Relaxed structures: Mg2Ir5ZnB2

One point defect at a time was put into Mg2Ir5ZnB2: B vacancy; B-on-Mg antisite; Ir-on-Zn antisite. The perfect cell has 40 atoms. Its lattice was held, and the atoms relaxed.

Mg2Ir5ZnB2 (P4/mbm), relaxed in r2SCAN:
{"group": "P4/mbm", "cell": {"a": 9.386, "c": 2.923}, "sites": [["B", "4g", 0.127, 0.373, 0], ["Ir", "2c", 0, 0.5, 0.5], ["Ir", "8j", 0.0707, 0.2151, 0.5], ["Mg", "4g", 0.1766, 0.6766, 0], ["Zn", "2a", 0, 0, 0]]}

Mg2Ir5ZnB2 (P4/mbm), relaxed in PBEsol:
{"group": "P4/mbm", "cell": {"a": 9.364, "c": 2.911}, "sites": [["B", "4g", 0.1269, 0.3731, 0], ["Ir", "2c", 0, 0.5, 0.5], ["Ir", "8j", 0.0701, 0.2149, 0.5], ["Mg", "4g", 0.1767, 0.6767, 0], ["Zn", "2a", 0, 0, 0]]}

A neutral B vacancy in Mg2Ir5ZnB2 (P4/mbm), 40-atom cell, relaxed in r2SCAN:
{"group": "Amm2", "cell": {"a": 5.847, "b": 13.274, "c": 13.274}, "sites": [["B", "2a", 0, 0, 0.1242], ["B", "2b", 0.5, 0, 0.1188], ["B", "2b", 0.5, 0, 0.8686], ["B", "4d", 0, 0.1269, 0.5004], ["B", "4e", 0.5, 0.1266, 0.4997], ["Ir", "4c", 0.2487, 0, 0.9984], ["Ir", "4c", 0.2495, 0, 0.5009], ["Ir", "8f", 0.242, 0.1059, 0.8257], ["Ir", "8f", 0.2493, 0.1772, 0.3927], ["Ir", "8f", 0.2505, 0.1784, 0.6064], ["Ir", "8f", 0.252, 0.1073, 0.1776], ["Mg", "2a", 0, 0, 0.3221], ["Mg", "2a", 0, 0, 0.6806], ["Mg", "2b", 0.5, 0, 0.3226], ["Mg", "2b", 0.5, 0, 0.6791], ["Mg", "4d", 0, 0.1755, 0.0004], ["Mg", "4e", 0.5, 0.1765, 0.9992], ["Zn", "4d", 0, 0.2499, 0.2495], ["Zn", "4e", 0.5, 0.245, 0.7525]]}

A neutral B vacancy in Mg2Ir5ZnB2 (P4/mbm), 40-atom cell, relaxed in PBEsol:
{"group": "Amm2", "cell": {"a": 5.822, "b": 13.243, "c": 13.243}, "sites": [["B", "2a", 0, 0, 0.1247], ["B", "2b", 0.5, 0, 0.1185], ["B", "2b", 0.5, 0, 0.8695], ["B", "4d", 0, 0.1268, 0.5005], ["B", "4e", 0.5, 0.1266, 0.4995], ["Ir", "4c", 0.2475, 0, 0.9983], ["Ir", "4c", 0.2496, 0, 0.5005], ["Ir", "8f", 0.2402, 0.106, 0.8259], ["Ir", "8f", 0.2492, 0.1772, 0.3923], ["Ir", "8f", 0.2507, 0.1779, 0.6069], ["Ir", "8f", 0.2525, 0.1078, 0.1773], ["Mg", "2a", 0, 0, 0.322], ["Mg", "2a", 0, 0, 0.6796], ["Mg", "2b", 0.5, 0, 0.3225], ["Mg", "2b", 0.5, 0, 0.6794], ["Mg", "4d", 0, 0.1759, 0.0012], ["Mg", "4e", 0.5, 0.1763, 0.9989], ["Zn", "4d", 0, 0.2498, 0.2493], ["Zn", "4e", 0.5, 0.2447, 0.7527]]}

A neutral B-on-Mg antisite in Mg2Ir5ZnB2 (P4/mbm), 40-atom cell, relaxed in r2SCAN:
{"group": "Amm2", "cell": {"a": 5.847, "b": 13.274, "c": 13.274}, "sites": [["B", "2a", 0, 0, 0.1279], ["B", "2a", 0, 0, 0.754], ["B", "2a", 0, 0, 0.89], ["B", "2b", 0.5, 0, 0.1318], ["B", "2b", 0.5, 0, 0.8718], ["B", "4d", 0, 0.1264, 0.4975], ["B", "4e", 0.5, 0.1259, 0.498], ["Ir", "4c", 0.2454, 0, 0.4969], ["Ir", "4c", 0.2566, 0, 0.9991], ["Ir", "8f", 0.2465, 0.1035, 0.8126], ["Ir", "8f", 0.2482, 0.1782, 0.6037], ["Ir", "8f", 0.2492, 0.107, 0.1775], ["Ir", "8f", 0.2515, 0.1792, 0.3905], ["Mg", "2a", 0, 0, 0.3223], ["Mg", "2b", 0.5, 0, 0.3249], ["Mg", "2b", 0.5, 0, 0.6676], ["Mg", "4d", 0, 0.1769, 0.9976], ["Mg", "4e", 0.5, 0.179, 0.0024], ["Zn", "4d", 0, 0.2494, 0.2477], ["Zn", "4e", 0.5, 0.2489, 0.7472]]}

A neutral B-on-Mg antisite in Mg2Ir5ZnB2 (P4/mbm), 40-atom cell, relaxed in PBEsol:
{"group": "Amm2", "cell": {"a": 5.822, "b": 13.243, "c": 13.243}, "sites": [["B", "2a", 0, 0, 0.1273], ["B", "2a", 0, 0, 0.7514], ["B", "2a", 0, 0, 0.8886], ["B", "2b", 0.5, 0, 0.1314], ["B", "2b", 0.5, 0, 0.8722], ["B", "4d", 0, 0.1266, 0.4975], ["B", "4e", 0.5, 0.1257, 0.4985], ["Ir", "4c", 0.2448, 0, 0.4978], ["Ir", "4c", 0.2564, 0, 0.999], ["Ir", "8f", 0.2466, 0.1036, 0.8126], ["Ir", "8f", 0.248, 0.1776, 0.6046], ["Ir", "8f", 0.2491, 0.1074, 0.1772], ["Ir", "8f", 0.2518, 0.1787, 0.3903], ["Mg", "2a", 0, 0, 0.3223], ["Mg", "2b", 0.5, 0, 0.3248], ["Mg", "2b", 0.5, 0, 0.6681], ["Mg", "4d", 0, 0.1769, 0.9974], ["Mg", "4e", 0.5, 0.179, 0.0019], ["Zn", "4d", 0, 0.2492, 0.2481], ["Zn", "4e", 0.5, 0.2491, 0.7473]]}

A neutral Ir-on-Zn antisite in Mg2Ir5ZnB2 (P4/mbm), 40-atom cell, relaxed in r2SCAN:
{"group": "P4/m", "cell": {"a": 9.386, "c": 5.847}, "sites": [["B", "4j", 0.1293, 0.3764, 0], ["B", "4k", 0.1297, 0.3785, 0.5], ["Ir", "1a", 0, 0, 0], ["Ir", "4i", 0, 0.5, 0.2515], ["Ir", "8l", 0.073, 0.2185, 0.247], ["Ir", "8l", 0.2859, 0.4307, 0.2504], ["Mg", "4j", 0.1781, 0.6746, 0], ["Mg", "4k", 0.1768, 0.6776, 0.5], ["Zn", "1b", 0, 0, 0.5], ["Zn", "1c", 0.5, 0.5, 0], ["Zn", "1d", 0.5, 0.5, 0.5]]}

A neutral Ir-on-Zn antisite in Mg2Ir5ZnB2 (P4/mbm), 40-atom cell, relaxed in PBEsol:
{"group": "P4/m", "cell": {"a": 9.364, "c": 5.822}, "sites": [["B", "4j", 0.1292, 0.3765, 0], ["B", "4k", 0.1298, 0.3786, 0.5], ["Ir", "1a", 0, 0, 0], ["Ir", "4i", 0, 0.5, 0.2514], ["Ir", "8l", 0.0722, 0.2183, 0.2473], ["Ir", "8l", 0.2861, 0.431, 0.2503], ["Mg", "4j", 0.1778, 0.6752, 0], ["Mg", "4k", 0.1769, 0.6775, 0.5], ["Zn", "1b", 0, 0, 0.5], ["Zn", "1c", 0.5, 0.5, 0], ["Zn", "1d", 0.5, 0.5, 0.5]]}
